Computed properties of HfTi2Si3C6 (P31m)

This crystal was derived from HfSiC2 (P3m1; itself made from SiC by substitution) by replacing 66.7% of the Hf by Ti in an ordered pattern.

The geometry is from PBE (VASP, 520 eV cutoff) under symmetry constraints.

Computing times, on virtual CPUs of a shared server
Method | k-points | One run
PBE (VASP) | 5×6×6 | 2.7 min on 1 CPU
One run is the wall time to compute the 12-atom cell from scratch, at fixed geometry with those k-points, plus any analysis of its bands, orbitals and charges, which differs between methods.

The formation energy's elemental references include diamond-cubic C.

The crystal is trigonal (P31m). Its primitive cell in POSCAR format:
HfTi2Si3C6
1.0
0 0 5.2323
0 5.6949 0
-4.9319 -2.8475 0
C Si Ti Hf
6 3 2 1
Direct
0.8952 0.3333 0
0.9155 0.6667 0.6667
0.8952 0 0.3333
0.3594 0.018 0.6667
0.3594 0.3154 0.3154
0.3594 0.6667 0.018
0.0005 0.0052 0.6667
0.0005 0.3281 0.3281
0.0005 0.6667 0.0052
0.4899 0.3333 0
0.4899 0 0.3333
0.4847 0.6667 0.6667

Hf has 4 C at 2.11 to 2.25 Å; Ti has 4 C at 1.97 to 2.12 Å; Si has 4 C at 1.88 to 1.98 Å.

At 0 K, PBE finds no imaginary vibration at the zone centre. Its PBE energy of mixing from HfSiC2 and TiSiC2 in the P3m1 structure is −7 meV/atom.

Property | PBE
Band gap (eV) | 1.11
Formation energy (eV/atom) | −0.131
Volume per atom (Å³) | 12.25
Bulk modulus (GPa) | 173
Harmonic-mean hole mass (m_e) | 1.07
Shear modulus (GPa) | 76
Debye temperature from elasticity (K) | 570

In PBE the gap is nearly direct in this ordered cell; the conduction edge is mainly Ti d and Hf d.